Relaxed structures: Ba2TiSnO6

In Ba2TiSnO6, every Ba atom was replaced by Ca, Sr or Pb. Each began in the structure of Ba2TiSnO6, and the atoms and the lattice relaxed within its symmetry.

Ca2TiSnO6 (P4/mmm), unstable to distortion according to a learned potential, relaxed in PBE:
{"group": "P4/mmm", "cell": {"a": 3.983, "c": 7.928}, "sites": [["Ca", "2h", 0.5, 0.5, 0.2643], ["O", "2e", 0, 0.5, 0.5], ["O", "2f", 0, 0.5, 0], ["O", "2g", 0, 0, 0.2594], ["Sn", "1a", 0, 0, 0], ["Ti", "1b", 0, 0, 0.5]]}

Sr2TiSnO6 (P4/mmm), unstable to distortion according to a learned potential, relaxed in PBE:
{"group": "P4/mmm", "cell": {"a": 4.031, "c": 8.024}, "sites": [["O", "2e", 0, 0.5, 0.5], ["O", "2f", 0, 0.5, 0], ["O", "2g", 0, 0, 0.2592], ["Sn", "1a", 0, 0, 0], ["Sr", "2h", 0.5, 0.5, 0.2604], ["Ti", "1b", 0, 0, 0.5]]}

Sr2TiSnO6 (P4/mmm), held on the lattice of Ba2TiSnO6, relaxed in PBE:
{"group": "P4/mmm", "cell": {"a": 4.106, "c": 8.171}, "sites": [["O", "2e", 0, 0.5, 0.5], ["O", "2f", 0, 0.5, 0], ["O", "2g", 0, 0, 0.26], ["Sn", "1a", 0, 0, 0], ["Sr", "2h", 0.5, 0.5, 0.2616], ["Ti", "1b", 0, 0, 0.5]]}
